Crystal record: FeTaP2Br2 (P-6m2)

The starting structure is that of WSe2 (P6_3/mmc), with Se replaced by equal parts of P and Br and W replaced by equal parts of Fe and Ta in one ordered arrangement.

PBE+D3(BJ): plane-wave DFT (GPAW), gave the structure

Computing times, on virtual CPUs of a shared server
Method | k-points | One run
PBE+D3(BJ) (GPAW) | 13×13×3 | 75 s on 4 CPUs
One run is the wall time to compute the 6-atom cell from scratch, at fixed geometry with those k-points, plus any analysis of its bands, orbitals and charges, which differs between methods.

A machine-learned potential finds that this structure, once disturbed, distorts and gains at least 20 meV per atom. The density of states is a broadened average over interpolated bands, and can be 20% or more from the value at the Fermi level itself. The properties listed below are for a state with no moment on Fe. The formation energy's elemental references include the Br2 molecule and orthorhombic P.

Property | PBE+D3(BJ)
Formation energy (eV/atom) | −0.296
Volume per atom (Å³) | 18.07
Density of states at E_F (states/eV per atom) | 0.53

It has no band gap in PBE+D3(BJ), and the states at the Fermi level are mainly Fe d and Ta d.

{"space_group": "P-6m2 (No. 187)", "abc_angstrom": [3.24, 3.24, 11.928], "angles": [90, 90, 120], "sites": [["P", "2h", 0.3333, 0.6667, 0.3953], ["Fe", "1f", 0.6667, 0.3333, 0.5], ["Br", "2i", 0.6667, 0.3333, 0.1593], ["Ta", "1c", 0.3333, 0.6667, 0]]}